Relaxed structures: PbZnTe2

Biaxial strain was applied to a sheet of PbZnTe2 in its plane. Positive strain is tensile. Only the atoms relaxed in the strained cells.

A sheet of PbZnTe2, relaxed in PBE (VASP):
4
Lattice="4.3894 0 0 -2.1947 3.8013 0 0 0 18.1883" pbc="T T F"
Te 0 2.534 6.471
Zn 2.195 1.267 7.078
Pb 2.195 1.267 10.09
Te 0 2.534 11.733

A sheet of PbZnTe2, -0.5% biaxial strain in its plane, relaxed in PBE (VASP):
4
Lattice="4.368 0 0 -2.184 3.7828 0 0 0 18.1883" pbc="T T F"
Te 0 2.522 6.456
Zn 2.184 1.261 7.081
Pb 2.184 1.261 10.091
Te 0 2.522 11.744

A sheet of PbZnTe2, +0.5% biaxial strain in its plane, relaxed in PBE (VASP):
4
Lattice="4.4119 0 0 -2.206 3.8208 0 0 0 18.1883" pbc="T T F"
Te 0 2.547 6.488
Zn 2.206 1.274 7.077
Pb 2.206 1.274 10.089
Te 0 2.547 11.719

A sheet of PbZnTe2, +1% biaxial strain in its plane, relaxed in PBE (VASP):
4
Lattice="4.4339 0 0 -2.2169 3.8399 0 0 0 18.1883" pbc="T T F"
Te 0 2.56 6.504
Zn 2.217 1.28 7.074
Pb 2.217 1.28 10.088
Te 0 2.56 11.707
